Trigonal Zn4Be3S6Se from first principles

This crystal was built from Cd4Hg3S6Se (R3m; itself made from CdS by substitution) by replacing Hg by Be, then replacing Cd by Zn.

r2SCAN: meta-GGA DFT (VASP), gave the structure
PBEsol: plane-wave DFT (VASP), relaxed for itself
PET-OMat-S: machine-learned potential, relaxed for itself

Computing times, on virtual CPUs of a shared AMD EPYC server
Method | k-points | One run
r2SCAN (VASP) | 10×10×10 | 9.7 min on 16 CPUs
PBEsol (VASP) | 10×10×10 | 2.9 min on 16 CPUs
MS1 (VASP) | 10×10×10 | 11 min on 12 CPUs
PET-OMat-S | n/a | under 1 s on 1 CPU
One run is the wall time to compute the 14-atom cell from scratch, at fixed geometry with those k-points, plus any analysis of its bands, orbitals and charges, which differs between methods.

The formation energy's elemental references include the S8 molecule.

Trigonal, R3m (No. 160, hexagonal axes), with a = 3.687 Å, c = 63.452 Å
S 3a (0, 0, 0.9658), 3a (0, 0, 0.2490), 3a (0, 0, 0.5321), 3a (0, 0, 0.8225), 3a (0, 0, 0.1056), 3a (0, 0, 0.6825)
Se 3a (0, 0, 0.3939)
Zn 3a (0, 0, 0.0023), 3a (0, 0, 0.2855), 3a (0, 0, 0.5687), 3a (0, 0, 0.1423)
Be 3a (0, 0, 0.8555), 3a (0, 0, 0.4291), 3a (0, 0, 0.7154)

Zn has 4 S at 2.30 to 2.33 Å.

Property | r2SCAN | PBEsol | PET-OMat-S
Band gap (eV) | 3.27 | 2.65 | n/a
Formation energy (eV/atom) | −1.009 | −0.857 | −0.850
Volume per atom (Å³) | 17.78 | 17.48 | 18.15
Bulk modulus (GPa) | n/a | n/a | 75
Harmonic-mean electron mass (m_e) | 0.411 | n/a | n/a
Harmonic-mean hole mass (m_e) | 0.56 | n/a | n/a

In r2SCAN the valence edge is mainly S p.

At 0 K, PET-OMat-S finds no imaginary vibration in a supercell of 56 atoms.